Al3Mo2Cu (P4/mmm)

This crystal was modelled from Ti3Mo2Cu (P4/mmm) by replacing Ti by Al.

How was it computed?
The geometry is from r2SCAN (our DFT code, 500 eV cutoff) under symmetry constraints. Values from the hybrid HSE06 (our DFT code), PBEsol (our DFT code) and the machine-learned potential PET-OMat-S follow a separate relaxation.

Computing times, on virtual CPUs of a shared AMD EPYC server
Method | k-points | One run
r2SCAN (our DFT code) | 12×12×4 | 36 s on 1 CPU
r2SCAN (VASP) | 12×12×4 | not given
PBEsol (our DFT code) | 12×12×4 | 22 s on 1 CPU
r2SCAN-L (VASP) | 12×12×4 | not given
r2SCAN+SOC (our DFT code) | 12×12×4 | 2.3 min on 2 CPUs
HSE06 (our DFT code) | 10×10×3 | 71 s on 2 CPUs
HISS (our DFT code) | 10×10×3 | 62 s on 2 CPUs
PET-OMat-S | n/a | under 1 s on 1 CPU
One run is the wall time to compute the 6-atom cell from scratch, at fixed geometry with those k-points, plus any analysis of its bands, orbitals and charges, which differs between methods.

HSE06 tends to make a metal's bands too wide and its moments too large, so a GGA is often nearer to measurement. The density of states is a broadened average over interpolated bands, and can be 20% or more from the value at the Fermi level itself.

Where are the atoms?
Tetragonal, P4/mmm (No. 123), with a = 3.282 Å, c = 8.240 Å
Al 1a (0, 0, 0), 2g (0, 0, 0.330)
Cu 1d (1/2, 1/2, 1/2)
Mo 2h (1/2, 1/2, 0.152)

What is known of its stability?
At 0 K, PBEsol finds no imaginary vibration at the zone centre, though PET-OMat-S finds it unstable, with imaginary vibration in a supercell of 24 atoms (down to 42i cm⁻¹).

What does the calculation predict?
Property | r2SCAN | HSE06 | PBEsol | PET-OMat-S
Formation energy (eV/atom) | −0.080 | −0.087 | −0.062 | −0.064
Volume per atom (Å³) | 14.79 | 14.88 | 14.63 | 15.04
Bulk modulus (GPa) | 148 | 141 | 148 | 133
Density of states at E_F (states/eV per atom) | 0.49 | 0.36 | 0.54 | n/a
Shear modulus (GPa) | 60 | 60 | 56 | 51
Debye temperature from elasticity (K) | 420 | 420 | 406 | 388
Highest phonon at Γ (cm⁻¹) | n/a | 368 | 364 | 348

It has no band gap in r2SCAN. It has none in HSE06 or HISS either. The force field EAM has no result, as it relaxes the crystal to another structure.